Relaxed structures: Mg2Co2Ga3

Superlattices of Mg2Co2Ga3 and Mg2Rh2Ga3 were built with (100) interfaces. Each has n planes of Co and then n of Rh, and n was varied. Indices refer to the conventional cell of the ordered crystal (C2/m). Each stands free: its atoms and lattice relaxed, so the two kinds of layer share one in-plane lattice. The two pure crystals are given unstrained, in the same structure.

Mg2Co2Ga3 (C2/m), relaxed in PBEsol (VASP):
{"group": "C2/m", "cell": {"a": 9.356, "b": 3.696, "c": 6.66, "beta": 113.75}, "sites": [["Co", "4i", 0.1313, 0.5, 0.2014], ["Ga", "2a", 0, 0, 0], ["Ga", "4i", 0.139, 0, 0.452], ["Mg", "4i", 0.1491, 0.5, 0.794]]}

Mg2CoRhGa3 (Cm), 1 + 1 superlattice, relaxed in PBEsol (VASP):
{"group": "Cm", "cell": {"a": 9.448, "b": 3.711, "c": 6.822, "beta": 112.66}, "sites": [["Co", "2a", 0.1352, 0.5, 0.208], ["Ga", "2a", 0.011, 0, 0.0119], ["Ga", "2a", 0.1302, 0, 0.4466], ["Ga", "2a", 0.3592, 0.5, 0.5365], ["Mg", "2a", 0.1486, 0.5, 0.7957], ["Mg", "2a", 0.3518, 0, 0.204], ["Rh", "2a", 0.364, 0, 0.7972]]}

Mg2CoRhGa3 (P2/m), 2 + 2 superlattice, relaxed in PBEsol (VASP):
{"group": "P2/m", "cell": {"a": 6.813, "b": 3.725, "c": 9.267, "beta": 110.16}, "sites": [["Co", "2n", 0.066, 0.5, 0.8702], ["Ga", "1a", 0, 0, 0], ["Ga", "1h", 0.5, 0.5, 0.5], ["Ga", "2m", 0.3077, 0, 0.8713], ["Ga", "2n", 0.1696, 0.5, 0.6425], ["Mg", "2m", 0.149, 0, 0.3457], ["Mg", "2n", 0.3542, 0.5, 0.1442], ["Rh", "2m", 0.4264, 0, 0.6404]]}

Mg2Rh2Ga3 (C2/m), relaxed in PBEsol (VASP):
{"group": "C2/m", "cell": {"a": 9.472, "b": 3.786, "c": 6.88, "beta": 111.19}, "sites": [["Ga", "2a", 0, 0, 0], ["Ga", "4i", 0.1327, 0, 0.4563], ["Mg", "4i", 0.1487, 0.5, 0.7959], ["Rh", "4i", 0.1381, 0.5, 0.2057]]}
